Relaxed structures: InAlS2

One point defect at a time was put into InAlS2: S vacancy; Al interstitial. The perfect cell has 32 atoms. Its lattice was held, and the atoms relaxed.

InAlS2 (I4/mcm), relaxed in r2SCAN:
{"group": "I4/mcm", "cell": {"a": 7.906, "c": 5.841}, "sites": [["Al", "4b", 0, 0.5, 0.25], ["In", "4c", 0, 0, 0], ["S", "8h", 0.1539, 0.3461, 0.5]]}

A neutral S vacancy in InAlS2 (I4/mcm), 32-atom cell, relaxed in r2SCAN:
{"group": "Imm2", "cell": {"a": 11.18, "b": 11.683, "c": 11.18}, "sites": [["Al", "4d", 0, 0.1253, 0.0104], ["Al", "4d", 0, 0.1295, 0.49], ["Al", "4d", 0, 0.3751, 0.0042], ["Al", "4d", 0, 0.3902, 0.4873], ["In", "4c", 0.2395, 0, 0.7427], ["In", "4c", 0.242, 0.5, 0.7451], ["In", "8e", 0.248, 0.2492, 0.2597], ["S", "2a", 0, 0, 0.3407], ["S", "2a", 0, 0, 0.6447], ["S", "2b", 0, 0.5, 0.6601], ["S", "4c", 0.1533, 0, 0.0072], ["S", "4c", 0.1541, 0.5, 0.0024], ["S", "4d", 0, 0.2473, 0.8539], ["S", "4d", 0, 0.2542, 0.1618], ["S", "8e", 0.1514, 0.2573, 0.4907]]}

A neutral S vacancy in InAlS2 (I4/mcm), 32-atom cell, relaxed in PBEsol:
{"group": "Imm2", "cell": {"a": 11.013, "b": 11.663, "c": 11.013}, "sites": [["Al", "4d", 0, 0.1253, 0.0064], ["Al", "4d", 0, 0.1292, 0.4948], ["Al", "4d", 0, 0.3752, 0.0003], ["Al", "4d", 0, 0.3893, 0.4894], ["In", "4c", 0.2436, 0, 0.7491], ["In", "4c", 0.2438, 0.5, 0.7491], ["In", "8e", 0.2487, 0.2487, 0.2543], ["S", "2a", 0, 0, 0.3413], ["S", "2a", 0, 0, 0.6522], ["S", "2b", 0, 0.5, 0.6646], ["S", "4c", 0.1566, 0, 0.0042], ["S", "4c", 0.1574, 0.5, 0.0003], ["S", "4d", 0, 0.2473, 0.8467], ["S", "4d", 0, 0.2539, 0.1613], ["S", "8e", 0.1549, 0.2568, 0.4947]]}

A neutral Al interstitial in InAlS2 (I4/mcm), 32-atom cell, relaxed in r2SCAN:
33
Lattice="0 7.9058 -5.8413 0 7.9058 5.8413 7.9058 0 5.8413" pbc="T T T"
Al 1.231 7.304 -4.053
S 2.75 8.829 -3.019
Al 0.001 4.081 -1.469
Al 4.001 7.716 -1.453
Al 0.057 11.94 -1.454
S 1.216 2.816 -0.06
S 2.684 6.67 0.017
S 5.219 8.955 0.004
S 1.279 10.687 -0.036
In 0.141 8.016 0.162
Al 0.066 4.035 1.432
Al 0.039 11.866 1.406
Al 3.913 7.84 1.488
S 1.348 13.084 2.835
S 6.751 2.841 2.914
In 3.971 3.895 2.923
S 1.242 5.245 2.918
In 0.016 7.895 2.874
S 2.708 9.082 2.928
S 6.748 10.716 2.912
In 4.03 11.753 2.923
S 5.076 6.641 3.007
S 5.316 14.475 2.976
In 7.29 8.129 3.394
Al 3.854 7.907 4.436
In 4.093 3.843 5.849
S 5.123 9.147 5.816
In 3.996 11.844 5.843
S 6.75 13.132 5.849
S 6.744 5.273 5.851
S 2.924 6.496 5.96
Al 4.244 7.773 7.3
In 7.803 8.121 11.41

A neutral Al interstitial in InAlS2 (I4/mcm), 32-atom cell, relaxed in PBEsol:
33
Lattice="0 7.7873 -5.8316 0 7.7873 5.8316 7.7873 0 5.8316" pbc="T T T"
Al 1.245 7.209 -4.083
S 2.737 8.711 -3.007
Al 3.96 7.554 -1.444
Al 0.069 11.866 -1.428
S 1.198 2.796 -0.028
S 2.656 6.453 0.009
In 0.201 7.863 0.029
S 5.138 8.818 0.033
S 1.27 10.564 -0.026
In 4.017 11.523 0.025
Al 0.025 11.723 1.434
Al 0.074 4.073 1.452
Al 3.858 7.639 1.501
In 0.012 7.844 2.779
S 6.608 2.786 2.924
In 3.866 3.787 2.936
S 1.3 5.257 2.932
S 2.671 8.936 2.924
S 6.613 10.679 2.93
In 3.94 11.572 2.935
S 1.331 12.93 2.884
S 4.963 6.376 3.013
S 5.279 14.174 2.99
In 7.065 8.078 3.256
Al 7.747 4.046 4.392
Al 3.808 7.729 4.424
S 5.128 8.966 5.776
S 6.585 5.269 5.855
In 3.949 11.61 5.852
S 6.614 13.023 5.884
S 2.871 6.34 5.971
Al 4.239 7.616 7.293
In 7.687 8.007 11.334
